Relaxed structures: ZrPdIn2

Films of ZrPdIn2 with (110) faces were cut to different thicknesses. Each has the bulk's composition, and bare surfaces. The in-plane lattice was held at the bulk's, and all atoms relaxed.

ZrPdIn2 (P4/mmm), relaxed in r2SCAN+D3(BJ):
{"group": "P4/mmm", "cell": {"a": 3.203, "c": 7.531}, "sites": [["In", "2h", 0.5, 0.5, 0.28], ["Pd", "1b", 0, 0, 0.5], ["Zr", "1a", 0, 0, 0]]}

The (110) surface of ZrPdIn2 (P4/mmm), 4.5 Å film, relaxed in r2SCAN:
8
Lattice="7.5714 0 0 0 4.5563 0 0 0 15.2638" pbc="T T F"
In 2.2 0 6.447
In 5.371 0 6.447
Pd 3.786 2.278 6.452
Zr 0 2.278 6.644
Zr 0 0 8.62
Pd 3.786 0 8.811
In 2.2 2.278 8.816
In 5.371 2.278 8.816

The (110) surface of ZrPdIn2 (P4/mmm), 4.5 Å film, relaxed in PBEsol:
8
Lattice="7.4797 0 0 0 4.5278 0 0 0 15.2638" pbc="T T F"
In 2.158 0 6.436
In 5.322 0 6.436
Pd 3.74 2.264 6.49
Zr 0 2.264 6.657
Zr 0 0 8.607
Pd 3.74 0 8.774
In 2.158 2.264 8.827
In 5.322 2.264 8.827

The (110) surface of ZrPdIn2 (P4/mmm), 4.5 Å film, relaxed in r2SCAN+D3(BJ):
8
Lattice="7.5315 0 0 0 4.5296 0 0 0 15.2638" pbc="T T F"
In 2.185 0 6.442
In 5.347 0 6.442
Pd 3.766 2.265 6.447
Zr 0 2.265 6.638
Zr 0 0 8.626
Pd 3.766 0 8.816
In 2.185 2.265 8.822
In 5.347 2.265 8.822

The (110) surface of ZrPdIn2 (P4/mmm), 6.8 Å film, relaxed in r2SCAN:
12
Lattice="7.5714 0 0 0 4.5563 0 0 0 17.5277" pbc="T T F"
In 2.163 0 6.378
In 5.408 0 6.378
Zr 0 2.278 6.619
Pd 3.786 2.278 6.576
Zr 0 0 8.764
Pd 3.786 0 8.764
In 2.154 2.278 8.764
In 5.418 2.278 8.764
Zr 0 2.278 10.909
Pd 3.786 2.278 10.952
In 2.163 0 11.15
In 5.408 0 11.15

The (110) surface of ZrPdIn2 (P4/mmm), 6.8 Å film, relaxed in PBEsol:
12
Lattice="7.4797 0 0 0 4.5278 0 0 0 17.5277" pbc="T T F"
In 2.126 0 6.387
In 5.353 0 6.387
Zr 0 2.264 6.638
Pd 3.74 2.264 6.59
Zr 0 0 8.764
Pd 3.74 0 8.764
In 2.119 2.264 8.764
In 5.361 2.264 8.764
Zr 0 2.264 10.89
Pd 3.74 2.264 10.938
In 2.126 0 11.141
In 5.353 0 11.141

The (110) surface of ZrPdIn2 (P4/mmm), 6.8 Å film, relaxed in r2SCAN+D3(BJ):
12
Lattice="7.5315 0 0 0 4.5296 0 0 0 17.5277" pbc="T T F"
In 2.148 0 6.371
In 5.383 0 6.371
Zr 0 2.265 6.6
Pd 3.766 2.265 6.579
Zr 0 0 8.764
Pd 3.766 0 8.764
In 2.134 2.265 8.764
In 5.398 2.265 8.764
Zr 0 2.265 10.928
Pd 3.766 2.265 10.948
In 2.148 0 11.157
In 5.383 0 11.157

The (110) surface of ZrPdIn2 (P4/mmm), 9.1 Å film, relaxed in r2SCAN:
16
Lattice="7.5714 0 0 0 4.5563 0 0 0 19.7915" pbc="T T F"
In 2.157 0 6.379
In 5.414 0 6.379
Zr 0 2.278 6.62
Pd 3.786 2.278 6.564
In 2.129 2.278 8.742
In 5.443 2.278 8.742
Zr 0 0 8.764
Pd 3.786 0 8.803
In 2.129 0 11.049
In 5.443 0 11.049
Zr 0 2.278 11.027
Pd 3.786 2.278 10.988
Zr 0 0 13.172
Pd 3.786 0 13.227
In 2.157 2.278 13.413
In 5.414 2.278 13.413

The (110) surface of ZrPdIn2 (P4/mmm), 9.1 Å film, relaxed in PBEsol:
16
Lattice="7.4797 0 0 0 4.5278 0 0 0 19.7915" pbc="T T F"
In 2.122 0 6.396
In 5.358 0 6.396
Zr 0 2.264 6.647
Pd 3.74 2.264 6.587
Zr 0 0 8.769
Pd 3.74 0 8.8
In 2.095 2.264 8.756
In 5.384 2.264 8.756
In 2.095 0 11.035
In 5.384 0 11.035
Zr 0 2.264 11.023
Pd 3.74 2.264 10.992
Zr 0 0 13.145
Pd 3.74 0 13.204
In 2.122 2.264 13.396
In 5.358 2.264 13.396

The (110) surface of ZrPdIn2 (P4/mmm), 9.1 Å film, relaxed in r2SCAN+D3(BJ):
16
Lattice="7.5315 0 0 0 4.5296 0 0 0 19.7915" pbc="T T F"
In 2.143 0 6.377
In 5.388 0 6.377
Zr 0 2.265 6.612
Pd 3.766 2.265 6.569
In 2.114 2.265 8.744
In 5.418 2.265 8.744
Zr 0 0 8.764
Pd 3.766 0 8.804
In 2.114 0 11.047
In 5.418 0 11.047
Zr 0 2.265 11.028
Pd 3.766 2.265 10.987
Zr 0 0 13.18
Pd 3.766 0 13.223
In 2.143 2.265 13.414
In 5.388 2.265 13.414
